Relaxed structures: MnSbTe

One point defect at a time was put into a sheet of MnSbTe: Mn vacancy; Sb vacancy; Te-on-Sb antisite. The perfect cell has 36 atoms. Its lattice was held, and the atoms relaxed.

A sheet of MnSbTe, spin-polarized, relaxed in PBEsol:
36
Lattice="0 11.6611 0 -10.0988 -5.8305 0 0 0 16.0293" pbc="T T F"
Sb -8.416 -4.859 6.18
Sb -6.733 -1.944 6.18
Sb -3.366 -1.944 6.18
Sb -8.416 0.972 6.18
Sb -5.049 0.972 6.18
Sb -1.683 0.972 6.18
Sb -6.733 3.887 6.18
Sb -3.366 3.887 6.18
Sb 0 3.887 6.18
Sb -5.049 6.802 6.18
Sb -1.683 6.802 6.18
Sb 0 9.718 6.18
Mn -8.416 -2.915 8.081
Mn -5.049 -2.915 8.081
Mn -6.733 0 8.081
Mn -3.366 0 8.081
Mn 0 0 8.081
Mn -8.416 2.915 8.081
Mn -5.049 2.915 8.081
Mn -1.683 2.915 8.081
Mn -6.733 5.831 8.081
Mn -3.366 5.831 8.081
Mn 0 5.831 8.081
Mn -1.683 8.746 8.081
Te -6.733 -3.887 9.8
Te -8.416 -0.972 9.8
Te -5.049 -0.972 9.8
Te -1.683 -0.972 9.8
Te -6.733 1.944 9.8
Te -3.366 1.944 9.8
Te 0 1.944 9.8
Te -8.416 4.859 9.8
Te -5.049 4.859 9.8
Te -1.683 4.859 9.8
Te -3.366 7.774 9.8
Te 0 7.774 9.8

A sheet of MnSbTe, spin-polarized, relaxed in r2SCAN:
36
Lattice="0 12.4455 0 -10.7781 -6.2228 0 0 0 16.0293" pbc="T T F"
Sb -8.982 -5.186 6.245
Sb -7.185 -2.074 6.245
Sb -3.593 -2.074 6.245
Sb -8.982 1.037 6.245
Sb -5.389 1.037 6.245
Sb -1.796 1.037 6.245
Sb -7.185 4.149 6.245
Sb -3.593 4.149 6.245
Sb 0 4.149 6.245
Sb -5.389 7.26 6.245
Sb -1.796 7.26 6.245
Sb 0 10.371 6.245
Mn -8.982 -3.111 8.068
Mn -5.389 -3.111 8.068
Mn -7.185 0 8.068
Mn -3.593 0 8.068
Mn 0 0 8.068
Mn -8.982 3.111 8.068
Mn -5.389 3.111 8.068
Mn -1.796 3.111 8.068
Mn -7.185 6.223 8.068
Mn -3.593 6.223 8.068
Mn 0 6.223 8.068
Mn -1.796 9.334 8.068
Te -7.185 -4.149 9.749
Te -8.982 -1.037 9.749
Te -5.389 -1.037 9.749
Te -1.796 -1.037 9.749
Te -7.185 2.074 9.749
Te -3.593 2.074 9.749
Te 0 2.074 9.749
Te -8.982 5.186 9.749
Te -5.389 5.186 9.749
Te -1.796 5.186 9.749
Te -3.593 8.297 9.749
Te 0 8.297 9.749

A neutral Mn vacancy in a sheet of MnSbTe, 36-atom cell, spin-polarized, relaxed in PBEsol:
35
Lattice="0 11.6611 0 -10.0988 -5.8305 0 0 0 16.0293" pbc="T T F"
Sb -6.576 -1.85 6.142
Sb -8.413 0.79 6.142
Sb -5.208 1.06 6.142
Sb -3.522 3.98 6.142
Sb -1.686 6.62 6.142
Sb -4.891 6.891 6.142
Sb -8.205 -4.737 6.474
Sb -3.461 -1.998 6.5
Sb -1.894 1.094 6.474
Sb -6.638 3.832 6.5
Sb 0 3.996 6.5
Sb 0 9.474 6.474
Mn -7.96 -2.647 8.088
Mn -3.826 0.26 8.088
Mn -8.411 2.386 8.088
Mn -2.139 3.184 8.088
Mn -6.272 6.091 8.088
Mn -1.688 8.217 8.088
Mn -5.211 -3.009 8.218
Mn -6.733 0 8.175
Mn -4.888 2.822 8.218
Mn -3.366 5.831 8.175
Mn 0 6.017 8.218
Te -1.693 -0.977 8.791
Te 0 1.955 8.791
Te -8.406 4.853 8.791
Te -6.817 -3.936 9.94
Te -5.055 -1.009 9.862
Te -8.445 -0.948 9.862
Te -3.282 1.895 9.94
Te -6.698 1.957 9.862
Te -5.044 4.822 9.862
Te -1.654 4.882 9.862
Te -3.401 7.787 9.862
Te 0 7.871 9.94

A neutral Sb vacancy in a sheet of MnSbTe, 36-atom cell, spin-polarized, relaxed in PBEsol:
35
Lattice="0 11.6611 0 -10.0988 -5.8305 0 0 0 16.0293" pbc="T T F"
Sb -5.049 0.972 6.124
Sb -1.683 6.802 6.124
Sb -10.005 -1.98 6.196
Sb -6.826 -1.98 6.196
Sb -3.477 -2.008 6.175
Sb -1.604 0.909 6.196
Sb -8.416 1.1 6.175
Sb -3.255 3.823 6.175
Sb -6.718 3.987 6.196
Sb -5.128 6.74 6.196
Sb -0.015 9.817 6.196
Mn -10.091 0.031 8.021
Mn -6.741 0.031 8.021
Mn -3.389 -0.023 8.021
Mn -5.018 2.907 8.021
Mn -3.343 5.808 8.021
Mn -1.714 8.737 8.021
Mn -5.161 -2.98 8.088
Mn -1.572 2.851 8.088
Mn -8.416 3.044 8.088
Mn -8.416 -2.84 8.185
Mn -0.065 -0.038 8.185
Mn -6.667 5.793 8.185
Te -5.089 -0.985 9.755
Te -1.79 -1.033 9.827
Te -8.416 -0.849 9.827
Te -3.335 1.916 9.755
Te -6.724 1.984 9.755
Te -4.943 4.797 9.827
Te -1.644 4.846 9.755
Te -3.397 7.746 9.755
Te -0.008 7.815 9.755
Te -10.077 -3.899 9.873
Te -6.754 -3.899 9.873
Te -8.416 4.884 9.873

A neutral Sb vacancy in a sheet of MnSbTe, 36-atom cell, spin-polarized, relaxed in r2SCAN:
35
Lattice="0 12.4455 0 -10.7781 -6.2228 0 0 0 16.0293" pbc="T T F"
Sb -5.389 1.037 6.121
Sb -1.796 7.26 6.121
Sb -4.035 -2.33 6.161
Sb -8.982 1.548 6.161
Sb -3.15 3.893 6.161
Sb -10.487 -1.98 6.267
Sb -7.476 -1.98 6.267
Sb -1.732 0.738 6.267
Sb -6.959 4.354 6.267
Sb -5.453 6.961 6.267
Sb -0.227 10.576 6.267
Mn -3.724 -0.205 7.918
Mn -10.666 0.217 7.918
Mn -7.297 0.217 7.918
Mn -5.145 3.1 7.918
Mn -3.461 6.017 7.918
Mn -2.04 9.323 7.918
Mn -5.701 -3.291 8.074
Mn -1.484 2.931 8.074
Mn -8.982 3.472 8.074
Mn -8.982 -2.882 8.415
Mn -0.199 -0.115 8.415
Mn -6.986 6.108 8.415
Te -5.632 -1.062 9.602
Te -3.45 1.876 9.602
Te -7.085 2.297 9.602
Te -1.553 5.161 9.602
Te -3.735 8.099 9.602
Te -0.1 8.52 9.602
Te -2.203 -1.272 9.873
Te -8.982 -0.567 9.873
Te -4.982 4.951 9.873
Te -10.7 -4.194 9.999
Te -7.264 -4.194 9.999
Te -8.982 5.276 9.999

A neutral Te-on-Sb antisite in a sheet of MnSbTe, 36-atom cell, spin-polarized, relaxed in PBEsol:
36
Lattice="0 11.6611 0 -10.0988 -5.8305 0 0 0 16.0293" pbc="T T F"
Sb -6.674 -1.892 6.178
Sb -3.34 -1.928 6.198
Sb -8.416 0.941 6.198
Sb -5.049 0.972 6.161
Sb -1.757 0.997 6.178
Sb -6.717 3.811 6.178
Sb -3.393 3.902 6.198
Sb -0.058 3.938 6.178
Sb -4.976 6.827 6.178
Sb -1.683 6.802 6.161
Sb -0.015 9.641 6.178
Te -8.416 -4.859 6.285
Mn -8.416 -2.87 8.02
Mn -0.039 -0.023 8.02
Mn -6.693 5.808 8.02
Mn -5.02 -2.898 8.085
Mn -6.702 0.005 8.104
Mn -3.386 0.024 8.104
Mn -8.416 2.881 8.085
Mn -5.06 2.886 8.104
Mn -1.712 2.932 8.085
Mn -0.031 5.836 8.104
Mn -3.346 5.855 8.104
Mn -1.672 8.716 8.104
Te -10.085 -3.895 9.737
Te -6.746 -3.895 9.737
Te -8.416 4.875 9.737
Te -8.416 -0.97 9.782
Te -5.043 -0.979 9.829
Te -1.684 -0.972 9.782
Te -10.089 1.942 9.829
Te -6.742 1.942 9.829
Te -3.363 1.952 9.829
Te -5.048 4.858 9.782
Te -1.689 4.852 9.829
Te -3.369 7.783 9.829

A neutral Te-on-Sb antisite in a sheet of MnSbTe, 36-atom cell, spin-polarized, relaxed in r2SCAN:
36
Lattice="0 12.4455 0 -10.7781 -6.2228 0 0 0 16.0293" pbc="T T F"
Sb -5.389 1.037 6.24
Sb -1.796 7.26 6.24
Te -8.982 -5.186 6.273
Sb -3.574 -2.064 6.261
Sb -7.112 -1.968 6.261
Sb -8.982 1.016 6.261
Sb -1.925 1.047 6.261
Sb -7.13 4.032 6.261
Sb -3.611 4.159 6.261
Sb -0.073 4.255 6.261
Sb -5.26 7.27 6.261
Sb -0.056 10.255 6.261
Mn -8.982 -3.089 7.959
Mn -0.019 -0.011 7.959
Mn -7.166 6.212 7.959
Mn -5.362 -3.096 8.066
Mn -7.163 0.029 8.111
Mn -3.629 0.005 8.111
Mn -8.982 3.08 8.066
Mn -5.375 3.077 8.111
Mn -1.824 3.127 8.066
Mn -3.556 6.228 8.111
Mn -0.023 6.252 8.111
Mn -1.81 9.3 8.111
Te -10.765 -4.156 9.664
Te -7.199 -4.156 9.664
Te -8.982 -1.08 9.7
Te -1.76 -1.016 9.7
Te -8.982 5.201 9.664
Te -5.426 5.207 9.7
Te -5.406 -1.056 9.8
Te -10.77 2.099 9.8
Te -7.193 2.099 9.8
Te -3.568 2.069 9.8
Te -1.779 5.166 9.8
Te -3.618 8.292 9.8
